Relaxed structures: InSe

Hydrostatic pressure was applied to InSe. The atoms and the lattice relaxed at each pressure.

InSe (C2/m), relaxed in PBE+D3(BJ) (VASP):
{"group": "C2/m", "cell": {"a": 11.889, "b": 4.14, "c": 4.504, "beta": 110.79}, "sites": [["In", "4i", 0.115, 0, 0.9795], ["Se", "4i", 0.1531, 0.5, 0.6336]]}

InSe (C2/m), relaxed in r2SCAN+rVV10 (VASP):
{"group": "C2/m", "cell": {"a": 11.76, "b": 4.111, "c": 4.726, "beta": 110.34}, "sites": [["In", "4i", 0.113, 0, 0.9638], ["Se", "4i", 0.1577, 0.5, 0.6499]]}

InSe (C2/m), relaxed in PBEsol+D3 (SIESTA):
{"group": "C2/m", "cell": {"a": 11.895, "b": 4.128, "c": 4.369, "beta": 110.52}, "sites": [["In", "4i", 0.1167, 0, 0.9987], ["Se", "4i", 0.1499, 0.5, 0.63]]}

InSe (C2/m), at 0.5 GPa, relaxed in PBE+D3(BJ) (VASP) (doubtful: this method may have relaxed the cell to another structure than the given one):
{"group": "C2/m", "cell": {"a": 12.122, "b": 4.132, "c": 4.155, "beta": 109.67}, "sites": [["In", "4i", 0.1233, 0, 0.1563], ["Se", "4i", 0.1426, 0.5, 0.6501]]}

InSe (C2/m), at 1 GPa, relaxed in PBE+D3(BJ) (VASP):
{"group": "C2/m", "cell": {"a": 11.923, "b": 4.128, "c": 4.354, "beta": 111.03}, "sites": [["In", "4i", 0.1165, 0, 0.9959], ["Se", "4i", 0.1501, 0.5, 0.6266]]}

InSe (C2/m), at 1 GPa, relaxed in r2SCAN+rVV10 (VASP):
{"group": "C2/m", "cell": {"a": 11.816, "b": 4.107, "c": 4.521, "beta": 110.64}, "sites": [["In", "4i", 0.1143, 0, 0.977], ["Se", "4i", 0.1548, 0.5, 0.64]]}

InSe (C2/m), at 1.5 GPa, relaxed in PBE+D3(BJ) (VASP):
{"group": "C2/m", "cell": {"a": 11.935, "b": 4.121, "c": 4.293, "beta": 111.07}, "sites": [["In", "4i", 0.1174, 0, 0.2287], ["Se", "4i", 0.1486, 0.5, 0.6726]]}

InSe (C2/m), at 1.5 GPa, relaxed in r2SCAN+rVV10 (VASP):
{"group": "C2/m", "cell": {"a": 11.839, "b": 4.102, "c": 4.445, "beta": 110.73}, "sites": [["In", "4i", 0.1149, 0, 0.9832], ["Se", "4i", 0.1535, 0.5, 0.6362]]}
